As4Al2NSb5 (Pm)

As4Al2NSb5 was built from In4Al2NP5 (Pm; itself made from InP by substitution) by replacing P by Sb, then replacing In by As.

VASP relaxed the cell in r2SCAN, with PBE PAW potentials (N, Al, As, Sb), a 520 eV cutoff, Gaussian smearing of 0.1 eV. A copy was also relaxed with PBEsol (VASP) and the machine-learned potential MACE-MPA-0.

Computing times, on virtual CPUs of a shared Intel Xeon server
Method | k-points | One run
r2SCAN (VASP) | 4×8×3 | 4.5 min on 2 CPUs
PBEsol (VASP) | 4×8×3 | 3.8 min on 1 CPU
v2-sregTM (VASP) | 4×8×3 | 2.9 min on 2 CPUs
HSE06 (VASP) | 4×8×4 | 21 min on 16 CPUs
MACE-MPA-0 | n/a | under 1 s on 1 CPU
One run is the wall time to compute the 12-atom cell from scratch, at fixed geometry with those k-points, plus any analysis of its bands, orbitals and charges, which differs between methods. HSE06 (VASP) takes its exact exchange from every second k-point along each axis.

The cell's proportions changed by 24% as it relaxed. A machine-learned potential finds that this structure, once disturbed, distorts and gains at least 44 meV per atom. The density of states is a broadened average over interpolated bands, and can be 20% or more from the value at the Fermi level itself.

data_As4Al2NSb5
_symmetry_space_group_name_H-M 'Pm'
_symmetry_Int_Tables_number 6
_cell_length_a 7.544
_cell_length_b 4.309
_cell_length_c 9.855
_cell_angle_alpha 90
_cell_angle_beta 98.87
_cell_angle_gamma 90
loop_
_atom_site_label
_atom_site_fract_x
_atom_site_fract_y
_atom_site_fract_z
N1 0.7111 0 0.0642
Al1 0.2701 0 0.7034
Al2 0.7581 0.5 0.6456
Sb1 0.4685 0.5 0.7748
Sb2 0.937 0 0.76
Sb3 0.8102 0.5 0.3755
Sb4 0.3719 0 0.4552
Sb5 0.2429 0.5 0.0754
As1 0.97 0 0.0387
As2 0.6434 0.5 0.032
As3 0.1884 0.5 0.3383
As4 0.6285 0 0.2369

At 0 K, MACE-MPA-0 finds it unstable, with imaginary vibration at the zone centre (down to 300i cm⁻¹). In r2SCAN it is unstable against its elements.

Property | r2SCAN | PBEsol | MACE-MPA-0
Formation energy (eV/atom) | 0.249 | 0.248 | 0.248
Volume per atom (Å³) | 26.38 | 25.08 | 27.24
Density of states within 0.4 eV of E_F (states/eV per atom) | 0.24 | 0.27 | n/a

It has no band gap in r2SCAN, and the states at the Fermi level are mainly Sb p and As p. It has none in HSE06 either.